Orthorhombic Sr3ZrSn2O9 from first principles

This crystal was modelled from Ba3ZrTi2O9 (Cmmm; itself made from BaTiO3 by substitution) by replacing Ti by Sn, then replacing Ba by Sr.

How was it computed?
The geometry is from PBE (VASP, 520 eV cutoff) under symmetry constraints. Single-point runs followed with the hybrid HSE06@PBE (GPAW). Values from the machine-learned potential MACE-MPA-0 follow a separate relaxation.

Computing times, on virtual CPUs of a shared server
Method | k-points | One run
PBE (VASP) | 5×5×6 | not given
SCAN (VASP) | 5×5×6 | not given
HSE06@PBE (GPAW) | 3×3×4 | 9.3 min on 8 CPUs
MACE-MPA-0 | n/a | under 1 s on 1 CPU
One run is the wall time to compute the 15-atom cell from scratch, at fixed geometry with those k-points, plus any analysis of its bands, orbitals and charges, which differs between methods.

A machine-learned potential finds that this structure, once disturbed, distorts and gains at least 17 meV per atom.

Where are the atoms?
The crystal is orthorhombic (Cmmm). Its primitive cell in extended XYZ format, in Å:
15
Lattice="7.3808 5.5354 0 -9.2258 -0.0005 0 0 0 4.1474" pbc="T T T"
O -3.717 1.836 2.074
O 3.69 2.768 0
O -2.771 3.675 0
O 1.872 3.699 2.074
O 0.012 4.602 0
O -4.613 0 0
O 0 0 2.074
O -1.857 0.933 0
O 0.926 1.86 0
Sn -3.69 1.845 0
Sn 1.845 3.69 0
Zr 0 0 0
Sr 4.561 4.596 2.074
Sr -6.407 0.939 2.074
Sr -0.923 2.767 2.074

Zr has 6 O at 2.07 to 2.08 Å; Sn has 6 O at 2.05 to 2.07 Å.

What is known of its stability?
At 0 K, MACE-MPA-0 finds it unstable, with imaginary vibration at the zone centre (down to 105i cm⁻¹).

What does the calculation predict?
Property | PBE | HSE06@PBE | MACE-MPA-0
Band gap (eV) | 2.30 | 3.97 | n/a
Formation energy (eV/atom) | −2.557 | n/a | −2.682
Volume per atom (Å³) | 14.12 | n/a | 14.18
Harmonic-mean electron mass (m_e) | 0.306 | n/a | n/a

In PBE the gap is indirect; the valence edge is mainly O p; the conduction edge is mainly Sn s and O s.